Trigonal LiAuCl2 from first principles

LiAuCl2 was built from LiCuCl2 (P3m1; itself made from CuCl by substitution) by replacing Cu by Au.

VASP relaxed the cell in PBE, with PBE PAW potentials (Li_sv, Cl, Au), a 520 eV cutoff, Gaussian smearing of 0.02 eV. That geometry also served for G0W0@LDA (ABINIT) and WC+SOC (GPAW). A copy was also relaxed with the machine-learned potential PET-OMat-S.

Computing times, on virtual CPUs of a shared server
Method | k-points | One run
PBE (VASP) | 8×8×4 | not given
WC+SOC (GPAW) | 8×8×4 | 60 s on 2 CPUs
rSCAN (Quantum ESPRESSO) | 8×8×4 | not given
PBE0 (PySCF) | 4×4×2 | not given
G0W0@LDA (ABINIT) | 4×4×2 | not given
PET-OMat-S | n/a | under 1 s on 1 CPU
One run is the wall time to compute the 4-atom cell from scratch, at fixed geometry with those k-points, plus any analysis of its bands, orbitals and charges, which differs between methods.

A machine-learned potential finds that this structure, once disturbed, distorts and gains at least 105 meV per atom. The G0W0@LDA gap is rough, as its k-mesh is coarse.

Property | Method and value
Band gap (eV) | PBE gives 1.28, G0W0@LDA gives 2.88, WC+SOC gives 0.86
Formation energy (eV/atom) | PBE gives −0.862, PET-OMat-S gives −0.984
Volume per atom (Å³) | PBE gives 23.59, PET-OMat-S gives 23.67
Harmonic-mean electron mass (m_e) | PBE gives 0.365, WC+SOC gives 0.335
Harmonic-mean hole mass (m_e) | WC+SOC gives 3.54
Highest TO phonon at Γ (cm⁻¹) | PBE gives 333, PET-OMat-S gives 334

In PBE the gap is direct; the valence edge is mainly Au d and Cl p.

At 0 K, PBE finds it unstable, with imaginary vibration at the zone centre (down to 79i cm⁻¹).

Trigonal, P3m1 (No. 156), with a = 3.978 Å, c = 6.887 Å
Li 1a (0, 0, 0.382)
Cl 1b (1/3, 2/3, 0.487), 1a (0, 0, 0.042)
Au 1b (1/3, 2/3, 0.839)

Li has 4 Cl at 2.34 to 2.41 Å; Au has 4 Cl at 2.42 to 2.69 Å.